PtGe3Se2Te2 (C2/m)

PtGe3Se2Te2 was derived from SnGe3Se2Te2 (C2/m; itself made from GeSe by substitution) by replacing Sn by Pt.

Structure relaxed by PBEsol in the program VASP. Relaxed separately: the machine-learned potential MACE-MPA-0.

Computing times, on virtual CPUs of a shared server
Method | k-points | One run
PBEsol (VASP) | 9×9×5 | 2 min on 6 CPUs
MACE-MPA-0 | n/a | under 1 s on 1 CPU
One run is the wall time to compute the 8-atom cell from scratch, at fixed geometry with those k-points, plus any analysis of its bands, orbitals and charges, which differs between methods.

A machine-learned potential finds that this structure, once disturbed, distorts and gains at least 53 meV per atom. The density of states is a broadened average over interpolated bands, and can be 20% or more from the value at the Fermi level itself.

The crystal is monoclinic (C2/m). Its primitive cell in fractional coordinates:
a, b, c = 6.864, 6.864, 6.774 Å; α, β, γ = 99.28°, 99.28°, 33.93°
Ge 0 0 0
Ge 0.2632 0.2632 0.7284
Ge 0.7368 0.7368 0.2716
Se 0.1083 0.1083 0.389
Se 0.8917 0.8917 0.611
Pt 0.5 0.5 0.5
Te 0.6289 0.6289 0.8561
Te 0.3711 0.3711 0.1439

Property | PBEsol | MACE-MPA-0
Formation energy (eV/atom) | −0.102 | −0.112
Volume per atom (Å³) | 21.95 | 23.41
Density of states at E_F (states/eV per atom) | 0.44 | n/a

It has no band gap in PBEsol.

At 0 K, MACE-MPA-0 finds it unstable, with imaginary vibration at the zone centre (down to 71i cm⁻¹).